Relaxed structures: CdSn3Zn2O6

One point defect at a time was put into CdSn3Zn2O6: Zn-on-Sn antisite (site 3 of 3); F interstitial. The perfect cell has 24 atoms. Its lattice was held, and the atoms relaxed.

CdSn3Zn2O6 (Cm), relaxed in rVV10:
{"group": "Cm", "cell": {"a": 14.437, "b": 5.52, "c": 5.364, "beta": 99.05}, "sites": [["Cd", "2a", 0.0294, 0.5, 0.8525], ["O", "4b", 0.0857, 0.2417, 0.1831], ["O", "4b", 0.2516, 0.2523, 0.4877], ["O", "4b", 0.4074, 0.2593, 0.8472], ["Sn", "2a", 0.1326, 0.5, 0.4702], ["Sn", "2a", 0.2018, 0, 0.1765], ["Sn", "2a", 0.3758, 0.5, 0.5386], ["Zn", "2a", 0.3049, 0, 0.7967], ["Zn", "2a", 0.466, 0.5, 0.1295]]}

A neutral Zn-on-Sn antisite (site 3 of 3) in CdSn3Zn2O6 (Cm), 24-atom cell, relaxed in rVV10:
24
Lattice="-1.3707 -5.5203 -5.1864 1.3707 -5.5203 5.1864 -6.6021 -2.7601 2.919" pbc="T T T"
O -6.557 -6.952 -1.936
Sn -2.38 -8.284 -1.673
O -3.957 -9.65 -1.088
O -3.981 -6.927 -1.095
Sn -5.662 -8.316 -0.58
O -1.368 -4.221 -0.557
O -1.387 -9.678 -0.38
O -1.404 -6.885 -0.387
Sn -2.912 -11.082 0.225
Sn -2.926 -5.477 0.205
Cd -0.181 -8.28 0.892
Cd -0.206 -2.764 0.865
Zn -6.337 -8.268 2.056
Zn -3.75 -11.033 2.841
Zn -3.732 -5.528 2.798
O -5.166 -6.952 3.148
O -5.215 -9.604 3.23
O -5.139 -4.091 3.171
Zn -1.123 -8.275 3.889
O -2.652 -9.658 4.057
O -2.617 -6.888 4.052
Sn -4.282 -8.245 4.577
O 0.023 -6.816 4.66
Zn -4.945 -8.296 7.243

A neutral F interstitial in CdSn3Zn2O6 (Cm), 24-atom cell, relaxed in rVV10:
25
Lattice="-1.3707 -5.5203 -5.1864 1.3707 -5.5203 5.1864 -6.6021 -2.7601 2.919" pbc="T T T"
O -6.538 -6.887 -1.88
Sn -2.333 -8.316 -1.669
O -3.956 -4.214 -1.1
O -3.952 -7.026 -0.998
Sn -5.654 -8.321 -0.598
O -1.352 -6.816 -0.498
O -1.353 -4.16 -0.395
O -1.444 -9.671 -0.315
Sn -2.896 -5.538 0.233
Sn -2.99 -11.066 0.286
Cd -0.108 -2.717 0.92
Cd -0.196 -8.196 0.961
Zn -6.314 -8.277 2.03
Zn -3.74 -5.456 2.777
Zn -3.793 -10.98 2.884
O -5.123 -6.903 3.026
O -5.165 -4 3.092
O -5.188 -9.527 3.226
Sn -0.994 -8.306 3.555
O -2.583 -7.001 4.128
O -2.625 -4.225 4.062
Sn -4.354 -8.094 4.592
O -0.021 -6.809 4.75
F -4.765 -5.997 5.682
Zn -5.012 -8.145 7.332
